SrSc2TiO6 (P-3m1)

SrSc2TiO6 was built from SrSc2HfO6 (P-3m1; itself made from YScO3 by substitution) by replacing Hf by Ti.

How was it computed?
PBEsol: plane-wave DFT (our DFT code), gave the structure
HSE06: hybrid DFT (our DFT code), at the PBEsol geometry
PET-OMat-S: machine-learned potential, relaxed for itself

Computing times, on virtual CPUs of a shared AMD EPYC server
Method | k-points | One run
PBEsol (our DFT code) | 9×9×2 | 14 s on 1 CPU
r2SCAN (our DFT code) | 9×9×2 | 24 s on 1 CPU
TASK (GPAW) | 9×9×2 | not given
HSE06 (our DFT code) | 5×5×1 | 21 s on 1 CPU
DD-r2SCANH (VASP) | 5×5×1 | not given
HSE06+BSE (VASP) | 8×8×2 | not given
PET-OMat-S | n/a | under 1 s on 1 CPU
PBEsol+DMFT (w2dynamics) | 12×12×4 | not given
One run is the wall time to compute the 10-atom cell from scratch, at fixed geometry with those k-points, plus any analysis of its bands, orbitals and charges, which differs between methods. One run of DD-r2SCANH (VASP) leaves out the run for its permittivity. The time of a method with +BSE in its name includes its semilocal bands and screening, but not the run whose gap it borrows. DMFT's k-points and times are for primitive cells, which can have fewer atoms, and one run covers its bands and all the iterations of its loop.

A machine-learned potential finds that this structure, once disturbed, distorts and gains at least 74 meV per atom.

Where are the atoms?
The crystal is trigonal (P-3m1). Its primitive cell in extended XYZ format, in Å:
10
Lattice="3.5483 0 0 -1.7741 3.0729 0 0 0 11.7269" pbc="T T T"
O 1.774 1.024 6.382
O 1.774 1.024 10.369
O 0 0 8.031
O 0 0 3.696
O 0 2.049 5.345
O 0 2.049 1.358
Sc 1.774 1.024 8.482
Sc 0 2.049 3.245
Sr 0 0 0
Ti 0 0 5.863

Sr has 6 O at 2.46 Å; Sc has 5 O at 1.89 to 2.10 Å; Ti has 8 O at 2.11 to 2.17 Å.

What does the calculation predict?
Property | Method and value
Band gap (eV) | PBEsol gives 1.77, HSE06 gives 3.24
Formation energy (eV/atom) | PBEsol gives −3.111
Volume per atom (Å³) | PBEsol gives 12.79, PET-OMat-S gives 13.30
Bulk modulus (GPa) | PBEsol gives 150, PET-OMat-S gives 134
Harmonic-mean electron mass (m_e) | PBEsol gives 2.104
Mean electronic permittivity | PBEsol gives 5.52

In PBEsol the gap is indirect; the valence edge is mainly O p; the conduction edge is mainly Ti d. Dynamical mean-field theory (PBEsol+DMFT in w2dynamics; U = 4.6 eV and J = 0.57 eV on Ti d; a static U of 8 eV on O p) describes the paramagnet at 600 K. Such results depend on U and J, and a gap is typically 0.6 eV off. The paramagnet is an insulator, whose states are 1% Ti d just below the gap and 91% just above. It has a gap of about 2.9 eV and no large unscreened d moment. Excitons were added by the Bethe-Salpeter equation (HSE06+BSE, in VASP), on r2SCAN bands moved rigidly to the gap of HSE06. In tests, such excitons' binding energies lay 10 to 90% above those of published calculations. The ions are held still. In a polar crystal their screening weakens the real binding, at times severalfold if it is well under 1 eV. The equation's k-mesh and limited bands can put its refractive index 5% off, or 10% near the absorption edge. HSE06's gap is often 1 to 3 eV too narrow in a wide-gap crystal, and about 1 eV in a thin film, which puts the excitons too low by as much, and an index up to 15% too high. In HSE06+BSE, the lowest direct exciton's binding energy is 0.61 eV, the lowest bright exciton's energy is 2.82 eV and the mean refractive index at 589 nm is 2.37. The binding energy counts from the smallest direct gap, and that exciton is bright.

What is known of its stability?
At 0 K, PBEsol finds it unstable, with imaginary vibration at the zone centre (down to 223i cm⁻¹).